Relaxed structures: YCo3

In YCo3, every Co atom was replaced by Fe or Ni. Each began in the structure of YCo3, and the atoms and the lattice relaxed within its symmetry.

YCo3 (R-3m), spin-polarized, relaxed in r2SCAN (VASP):
{"group": "R-3m", "cell": {"a": 5.033, "c": 24.041}, "sites": [["Co", "3b", 0, 0, 0.5], ["Co", "6c", 0, 0, 0.3276], ["Co", "18h", 0.0138, 0.5069, 0.0802], ["Y", "3a", 0, 0, 0], ["Y", "6c", 0, 0, 0.1419]]}

YFe3 (R-3m), spin-polarized, relaxed in r2SCAN (VASP):
{"group": "R-3m", "cell": {"a": 5.187, "c": 24.327}, "sites": [["Fe", "3b", 0, 0, 0.5], ["Fe", "6c", 0, 0, 0.3325], ["Fe", "18h", 0.0028, 0.5014, 0.0802], ["Y", "3a", 0, 0, 0], ["Y", "6c", 0, 0, 0.1421]]}

YNi3 (R-3m), spin-polarized, relaxed in r2SCAN (VASP):
{"group": "R-3m", "cell": {"a": 4.931, "c": 24.147}, "sites": [["Ni", "3b", 0, 0, 0.5], ["Ni", "6c", 0, 0, 0.3332], ["Ni", "18h", 0.001, 0.5005, 0.9188], ["Y", "3a", 0, 0, 0], ["Y", "6c", 0, 0, 0.1387]]}

YNi3 (R-3m), spin-polarized, relaxed in PBEsol (VASP):
{"group": "R-3m", "cell": {"a": 4.886, "c": 24.041}, "sites": [["Ni", "3b", 0, 0, 0.5], ["Ni", "6c", 0, 0, 0.333], ["Ni", "18h", 0.0003, 0.5002, 0.9181], ["Y", "3a", 0, 0, 0], ["Y", "6c", 0, 0, 0.1389]]}
